Relaxed structures: ScIn

One point defect at a time was put into ScIn: Sc vacancy; In vacancy; Sc-on-In antisite. The perfect cell has 32 atoms. Its lattice was held, and the atoms relaxed.

ScIn (P4/mmm), relaxed in r2SCAN:
{"group": "P4/mmm", "cell": {"a": 3.222, "c": 4.289}, "sites": [["In", "1d", 0.5, 0.5, 0.5], ["Sc", "1a", 0, 0, 0]]}

ScIn (P4/mmm), relaxed in PBEsol:
{"group": "P4/mmm", "cell": {"a": 3.19, "c": 4.239}, "sites": [["In", "1d", 0.5, 0.5, 0.5], ["Sc", "1a", 0, 0, 0]]}

A neutral Sc vacancy in ScIn (P4/mmm), 32-atom cell, relaxed in r2SCAN:
{"group": "I4/mmm", "cell": {"a": 9.112, "c": 17.158}, "sites": [["In", "16n", 0, 0.2479, 0.1247], ["In", "16n", 0, 0.2497, 0.3755], ["Sc", "2b", 0, 0, 0.5], ["Sc", "4c", 0, 0.5, 0], ["Sc", "4d", 0, 0.5, 0.25], ["Sc", "4e", 0, 0, 0.2491], ["Sc", "8f", 0.25, 0.25, 0.25], ["Sc", "8h", 0.2409, 0.2409, 0]]}

A neutral Sc vacancy in ScIn (P4/mmm), 32-atom cell, relaxed in PBEsol:
{"group": "I4/mmm", "cell": {"a": 9.023, "c": 16.955}, "sites": [["In", "16n", 0, 0.2474, 0.1242], ["In", "16n", 0, 0.2497, 0.3755], ["Sc", "2b", 0, 0, 0.5], ["Sc", "4c", 0, 0.5, 0], ["Sc", "4d", 0, 0.5, 0.25], ["Sc", "4e", 0, 0, 0.2493], ["Sc", "8f", 0.25, 0.25, 0.25], ["Sc", "8h", 0.2426, 0.2426, 0]]}

A neutral Sc vacancy in ScIn (P4/mmm), 32-atom cell, relaxed in r2SCAN+rVV10:
{"group": "I4/mmm", "cell": {"a": 9.07, "c": 17.107}, "sites": [["In", "16n", 0, 0.2476, 0.1247], ["In", "16n", 0, 0.2498, 0.3756], ["Sc", "2b", 0, 0, 0.5], ["Sc", "4c", 0, 0.5, 0], ["Sc", "4d", 0, 0.5, 0.25], ["Sc", "4e", 0, 0, 0.2495], ["Sc", "8f", 0.25, 0.25, 0.25], ["Sc", "8h", 0.2406, 0.2406, 0]]}

A neutral In vacancy in ScIn (P4/mmm), 32-atom cell, relaxed in r2SCAN:
{"group": "I4/mmm", "cell": {"a": 9.112, "c": 17.158}, "sites": [["In", "2b", 0, 0, 0.5], ["In", "4c", 0, 0.5, 0], ["In", "4d", 0, 0.5, 0.25], ["In", "4e", 0, 0, 0.245], ["In", "8f", 0.25, 0.25, 0.25], ["In", "8h", 0.2471, 0.2471, 0], ["Sc", "16n", 0, 0.2494, 0.3746], ["Sc", "16n", 0, 0.251, 0.1228]]}

A neutral In vacancy in ScIn (P4/mmm), 32-atom cell, relaxed in PBEsol:
{"group": "I4/mmm", "cell": {"a": 9.023, "c": 16.955}, "sites": [["In", "2b", 0, 0, 0.5], ["In", "4c", 0, 0.5, 0], ["In", "4d", 0, 0.5, 0.25], ["In", "4e", 0, 0, 0.2455], ["In", "8f", 0.25, 0.25, 0.25], ["In", "8h", 0.2476, 0.2476, 0], ["Sc", "16n", 0, 0.2497, 0.3747], ["Sc", "16n", 0, 0.2504, 0.1231]]}

A neutral In vacancy in ScIn (P4/mmm), 32-atom cell, relaxed in r2SCAN+rVV10:
{"group": "I4/mmm", "cell": {"a": 9.07, "c": 17.107}, "sites": [["In", "2b", 0, 0, 0.5], ["In", "4c", 0, 0.5, 0], ["In", "4d", 0, 0.5, 0.25], ["In", "4e", 0, 0, 0.2453], ["In", "8f", 0.25, 0.25, 0.25], ["In", "8h", 0.2474, 0.2474, 0], ["Sc", "16n", 0, 0.2496, 0.3746], ["Sc", "16n", 0, 0.2506, 0.1228]]}

A neutral Sc-on-In antisite in ScIn (P4/mmm), 32-atom cell, relaxed in r2SCAN:
{"group": "I4/mmm", "cell": {"a": 9.112, "c": 17.158}, "sites": [["In", "2b", 0, 0, 0.5], ["In", "4c", 0, 0.5, 0], ["In", "4d", 0, 0.5, 0.25], ["In", "4e", 0, 0, 0.2471], ["In", "8f", 0.25, 0.25, 0.25], ["In", "8h", 0.2427, 0.2427, 0], ["Sc", "2a", 0, 0, 0], ["Sc", "16n", 0, 0.2485, 0.3743], ["Sc", "16n", 0, 0.2539, 0.1262]]}

A neutral Sc-on-In antisite in ScIn (P4/mmm), 32-atom cell, relaxed in PBEsol:
{"group": "I4/mmm", "cell": {"a": 9.023, "c": 16.955}, "sites": [["In", "2b", 0, 0, 0.5], ["In", "4c", 0, 0.5, 0], ["In", "4d", 0, 0.5, 0.25], ["In", "4e", 0, 0, 0.2468], ["In", "8f", 0.25, 0.25, 0.25], ["In", "8h", 0.2435, 0.2435, 0], ["Sc", "2a", 0, 0, 0], ["Sc", "16n", 0, 0.2486, 0.3744], ["Sc", "16n", 0, 0.2539, 0.1262]]}

A neutral Sc-on-In antisite in ScIn (P4/mmm), 32-atom cell, relaxed in r2SCAN+rVV10:
{"group": "I4/mmm", "cell": {"a": 9.07, "c": 17.107}, "sites": [["In", "2b", 0, 0, 0.5], ["In", "4c", 0, 0.5, 0], ["In", "4d", 0, 0.5, 0.25], ["In", "4e", 0, 0, 0.2473], ["In", "8f", 0.25, 0.25, 0.25], ["In", "8h", 0.2431, 0.2431, 0], ["Sc", "2a", 0, 0, 0], ["Sc", "16n", 0, 0.2485, 0.3743], ["Sc", "16n", 0, 0.2538, 0.1262]]}
